Relaxed structures: InGaSb2

One point defect at a time was put into InGaSb2: In-on-Ga antisite; Ga-on-In antisite; Li interstitial. The perfect cell has 32 atoms. Its lattice was held, and the atoms relaxed.

A neutral In-on-Ga antisite in InGaSb2 (P-4m2), 32-atom cell, relaxed in LDA (VASP):
{"group": "I-42m", "cell": {"a": 12.523, "c": 12.53}, "sites": [["Ga", "2b", 0, 0, 0.5], ["Ga", "4c", 0, 0.5, 0], ["Ga", "8i", 0.2476, 0.2476, 0.5003], ["In", "2a", 0, 0, 0], ["In", "16j", 0.0002, 0.252, 0.7485], ["Sb", "8i", 0.1237, 0.1237, 0.617], ["Sb", "8i", 0.1314, 0.1314, 0.1219], ["Sb", "16j", 0.1244, 0.3749, 0.8846]]}

A neutral Ga-on-In antisite in InGaSb2 (P-4m2), 32-atom cell, relaxed in LDA (VASP):
{"group": "I-42m", "cell": {"a": 12.523, "c": 12.53}, "sites": [["Ga", "2b", 0, 0, 0.5], ["Ga", "16j", 0.0004, 0.2481, 0.2524], ["In", "2a", 0, 0, 0], ["In", "4c", 0, 0.5, 0], ["In", "8i", 0.2486, 0.2486, 0.5], ["Sb", "8i", 0.1195, 0.1195, 0.6271], ["Sb", "8i", 0.1258, 0.1258, 0.1335], ["Sb", "16j", 0.1244, 0.3736, 0.8654]]}

A neutral Li interstitial in InGaSb2 (P-4m2), 32-atom cell, relaxed in LDA (VASP):
{"group": "I-42m", "cell": {"a": 12.523, "c": 12.53}, "sites": [["Ga", "4d", 0, 0.5, 0.25], ["Ga", "4e", 0, 0, 0.2493], ["Ga", "8i", 0.247, 0.247, 0.7475], ["In", "8f", 0, 0.2497, 0], ["In", "8g", 0, 0.2523, 0.5], ["Li", "2b", 0, 0, 0.5], ["Sb", "8i", 0.1244, 0.1244, 0.8668], ["Sb", "8i", 0.1271, 0.1271, 0.3645], ["Sb", "16j", 0.1241, 0.3749, 0.1337]]}
